Computed properties of LiGaHf2O6 (P4/mmm)

LiGaHf2O6 was built from LiGaTi2O6 (P4/mmm; itself made from PbZrO3 by substitution) by replacing Ti by Hf.

We optimised the atoms and lattice with plane-wave PBE in VASP, keeping the symmetry. We then ran r2SCAN (VASP) on the result. For comparison we relaxed it with the machine-learned potential SevenNet-0.

Computing times, on virtual CPUs of a shared server
Method | k-points | One run
PBE (VASP) | 8×8×4 | 3.1 min on 2 CPUs
r2SCAN (VASP) | 8×8×4 | 3.5 min on 6 CPUs
SevenNet-0 | n/a | under 1 s on 1 CPU
One run is the wall time to compute the 10-atom cell from scratch, at fixed geometry with those k-points, plus any analysis of its bands, orbitals and charges, which differs between methods.

A machine-learned potential finds that this structure, once disturbed, distorts and gains at least 554 meV per atom. The density of states is a broadened average over interpolated bands, and can be 20% or more from the value at the Fermi level itself.

Property | PBE | SevenNet-0 | r2SCAN
Formation energy (eV/atom) | −2.254 | −2.293 | n/a
Volume per atom (Å³) | 13.60 | 13.31 | n/a
Density of states at E_F (states/eV per atom) | 0.57 | n/a | 0.48

It has no band gap in PBE, and the states at the Fermi level are mainly O p.

At 0 K, SevenNet-0 finds it unstable, with imaginary vibration at the zone centre (down to 269i cm⁻¹).

The crystal is tetragonal (P4/mmm). Its primitive cell in extended XYZ format, in Å:
10
Lattice="4.0804 0 0 0 4.0804 0 0 0 8.1692" pbc="T T T"
Li 2.04 2.04 4.085
O 0 0 0
O 0 2.04 6.353
O 2.04 0 6.353
O 0 0 4.085
O 0 2.04 1.816
O 2.04 0 1.816
Hf 0 0 6.129
Hf 0 0 2.041
Ga 2.04 2.04 0